Crystal record: Ba2Zr2Pt3O8 (I4/mmm)

This crystal was derived from Sr2Zr2Ni3O8 (I4/mmm; itself made from La4Ni3O8 by substitution) by replacing Sr by Ba, then replacing Ni by Pt.

We optimised the atoms and lattice with plane-wave PBEsol in Quantum ESPRESSO, keeping the symmetry. For comparison we relaxed it with the machine-learned potential PET-OMat-S.

Computing times, on virtual CPUs of a shared server
Method | k-points | One run
PBEsol (Quantum ESPRESSO) | 8×8×8 | 2.6 min on 16 CPUs
PET-OMat-S | n/a | under 1 s on 1 CPU
One run is the wall time to compute the 15-atom cell from scratch, at fixed geometry with those k-points, plus any analysis of its bands, orbitals and charges, which differs between methods.

A machine-learned potential finds that this structure, once disturbed, distorts and gains at least 234 meV per atom. The density of states is a broadened average over interpolated bands, and can be 20% or more from the value at the Fermi level itself. The orbitals' densities at the program's own Fermi level add up to more than the PBEsol density of states. Two such values in three are over 10% too low, and some by half.

Tetragonal, I4/mmm (No. 139), with a = 4.035 Å, c = 27.707 Å
O 8g (0, 1/2, 0.0951), 4d (0, 1/2, 1/4), 4c (0, 1/2, 0)
Pt 4e (0, 0, 0.1082), 2a (0, 0, 0)
Ba 4e (0, 0, 0.3004)
Zr 4e (0, 0, 0.4455)

Formation energy (eV/atom): PBEsol gives −1.507
Volume per atom (Å³): PBEsol gives 15.04, PET-OMat-S gives 16.22
Density of states within 0.4 eV of E_F (states/eV per atom): PBEsol gives 0.49

It has no band gap in PBEsol.

At 0 K, PET-OMat-S finds it unstable, with imaginary vibration at the zone centre (down to 295i cm⁻¹).